Ge5S3Se2 (R-3m)

Ge5S3Se2 was modelled from Pb5S3Se2 (R-3m; itself made from PbS by substitution) by replacing Pb by Ge.

The geometry is from PBEsol (our DFT code, 420 eV cutoff) under symmetry constraints. Values from the machine-learned potential PET-MAD-S 1.6 and r2SCAN (our DFT code) follow a separate relaxation.

Computing times, on virtual CPUs of a shared AMD EPYC server
Method | k-points | One run
PBEsol (our DFT code) | 10×10×10 | 2.1 min on 1 CPU
r2SCAN (our DFT code) | 10×10×10 | 84 s on 1 CPU
TASK (VASP) | 10×10×10 | not given
PBEsol0 (our DFT code) | 4×4×4 | 46 s on 2 CPUs
HSE06 (our DFT code) | 10×10×10 | 73 s on 16 CPUs
PET-MAD-S 1.6 | n/a | under 1 s on 1 CPU
One run is the wall time to compute the 10-atom cell from scratch, at fixed geometry with those k-points, plus any analysis of its bands, orbitals and charges, which differs between methods. Semilocal runs correct the energies, forces and stresses of PBEsol0 (our DFT code) for a coarse k-mesh, and a single run's time leaves them out.

A machine-learned potential finds that this structure, once disturbed, distorts and gains at least 28 meV per atom. The formation energy's elemental references include the S8 molecule.

Formation energy (eV/atom): PBEsol gives −0.264, PET-MAD-S 1.6 gives −0.154, r2SCAN gives −0.144
Volume per atom (Å³): PBEsol gives 19.98, PET-MAD-S 1.6 gives 20.89, r2SCAN gives 20.63
Bulk modulus (GPa): PET-MAD-S 1.6 gives 57, r2SCAN gives 66
Shear modulus (GPa): PET-MAD-S 1.6 gives 36, r2SCAN gives 49
Debye temperature from elasticity (K): PET-MAD-S 1.6 gives 323, r2SCAN gives 377

It has no band gap in PBEsol.

The polar vibrations of monochalcogenides of Ge, Sn or Pb are sensitive to the pseudopotential, the basis and, with a narrow gap or none, the k-mesh. Under one functional, two programs can differ on them by tens of cm⁻¹, and even on whether the cell is stable, so a difference between methods needn't come from the functional. At 0 K, PBEsol finds it unstable, with imaginary vibration at the zone centre (down to 89i cm⁻¹).

The crystal is trigonal (R-3m). Its primitive cell in extended XYZ format, in Å:
10
Lattice="0 -3.3248 1.9196 0 0 3.8391 -15.6563 2.2165 0" pbc="T T T"
S -4.805 0 3.839
S -7.828 1.108 1.92
S -10.852 -1.108 1.92
Se -14.007 0 3.839
Se -1.649 -1.108 1.92
Ge -3.295 -2.217 3.839
Ge -6.316 -1.108 1.92
Ge -9.34 0 3.839
Ge -12.362 1.108 1.92
Ge 0 0 0